Computed properties of BaNa2S2 (P-3m1)

This crystal was built from BaAg2S2 (P-3m1) by replacing Ag by Na.

GPAW relaxed the cell in PBEsol, with GPAW's PBE PAW data sets, plane waves to 500 eV, Gaussian smearing of 0.02 eV. That geometry also served for the hybrid PBE0 (VASP). A copy was also relaxed with the machine-learned potential PET-OMAD-S+D3(BJ) and PBE (VASP).

Computing times, on virtual CPUs of a shared server
Method | k-points | One run
PBEsol (GPAW) | 7×7×4 | 39 s on 2 CPUs
PBE (VASP) | 7×7×4 | not given
PBE0 (VASP) | 4×4×2 | not given
PET-OMAD-S+D3(BJ) | n/a | under 1 s on 1 CPU
One run is the wall time to compute the 5-atom cell from scratch, at fixed geometry with those k-points, plus any analysis of its bands, orbitals and charges, which differs between methods.

The formation energy's elemental references include the S8 molecule.

The crystal is trigonal (P-3m1). Its primitive cell in extended XYZ format, in Å:
5
Lattice="4.5477 0 0 -2.2738 3.9384 0 0 0 7.398" pbc="T T T"
S 2.274 1.313 5.606
S 0 2.626 1.792
Na 2.274 1.313 2.773
Na 0 2.626 4.625
Ba 0 0 0

Ba has 6 S at 3.18 Å.

Property | Method and value
Band gap (eV) | PBEsol gives 2.91, PBE0 gives 4.77, PBE gives 2.95
Formation energy (eV/atom) | PBEsol gives −1.496, PET-OMAD-S+D3(BJ) gives −1.608, PBE gives −1.488
Volume per atom (Å³) | PBEsol gives 26.50, PET-OMAD-S+D3(BJ) gives 25.27, PBE gives 27.39
Bulk modulus (GPa) | PBEsol gives 37, PET-OMAD-S+D3(BJ) gives 40, PBE gives 34
Harmonic-mean electron mass (m_e) | PBEsol gives 0.284, PBE gives 0.296
Harmonic-mean hole mass (m_e) | PBEsol gives 0.92, PBE gives 0.99
Shear modulus (GPa) | PBEsol gives 21, PET-OMAD-S+D3(BJ) gives 21, PBE gives 21

In PBEsol the gap is direct; the valence edge is mainly S p; the conduction edge is mainly S s and Na s.

At 0 K, PBEsol finds no imaginary vibration at the zone centre.